Relaxed structures: LiBO2

One point defect at a time was put into LiBO2: B vacancy; O vacancy (4-fold site). The perfect cell has 32 atoms. Its lattice was held, and the atoms relaxed.

A neutral B vacancy in LiBO2 (P21/c), 32-atom cell, spin-polarized, relaxed in PBEsol (VASP):
31
Lattice="3.1924 0 5.7602 -5.8466 4.3681 0.0685 -5.8466 -4.3681 0.0685" pbc="T T T"
O -2.526 -1.2 1.01
Li -2.926 1.217 0.986
Li -8.751 1.285 1.02
O -8.401 -1.231 1.227
B -1.302 -0.772 1.322
B -7.158 -0.783 1.439
O -1.107 0.621 1.395
O -6.974 0.617 1.499
B -5.815 -2.954 1.602
O -6.021 -1.56 1.594
O -6.009 2.797 1.571
B -5.831 1.403 1.669
O -4.573 -3.384 1.838
Li -4.176 -0.983 1.919
O -4.598 0.952 1.923
Li -4.224 3.49 2.083
Li -4.249 -3.182 3.819
Li -4.268 0.812 3.829
O -4.219 -1.129 3.85
O -3.86 3.548 4.037
O -1.412 -0.53 4.226
O -2.558 1.585 4.293
B -2.669 2.986 4.259
B -1.402 0.806 4.419
O -7.319 -0.695 4.504
O -2.461 -2.931 4.591
B -7.163 0.706 4.638
Li 0.278 -1.271 4.838
O -5.909 1.167 4.811
O -0.156 1.239 4.763
Li -5.593 -1.215 5.135

A neutral O vacancy (4-fold site) in LiBO2 (P21/c), 32-atom cell, relaxed in PBEsol (VASP):
31
Lattice="3.1924 0 5.7602 -5.8466 4.3681 0.0685 -5.8466 -4.3681 0.0685" pbc="T T T"
Li -2.929 1.224 0.933
O -2.534 -1.22 1.031
Li -8.769 1.251 0.979
O -8.397 -1.231 1.138
B -1.307 -0.794 1.326
B -7.164 -0.792 1.406
O -1.111 0.602 1.423
O -6.971 0.606 1.479
O -6.016 2.782 1.595
B -5.826 -2.968 1.679
O -6.038 -1.575 1.673
B -5.825 1.382 1.669
O -4.578 -3.392 1.883
O -4.592 0.93 1.919
Li -4.17 -0.978 2.024
Li -4.209 3.442 2.031
Li -4.26 -3.445 3.852
Li -4.249 0.932 3.855
O -3.908 3.407 3.981
B -2.767 -1.349 4.246
O -2.498 -2.748 4.328
O -2.476 1.588 4.334
B -2.676 2.982 4.251
O -1.582 -0.611 4.446
O -7.394 -0.586 4.512
B -1.347 0.781 4.496
B -7.194 0.816 4.557
O -0.101 1.211 4.714
O -5.939 1.219 4.766
Li 0.269 -1.242 4.854
Li -5.558 -1.253 4.973
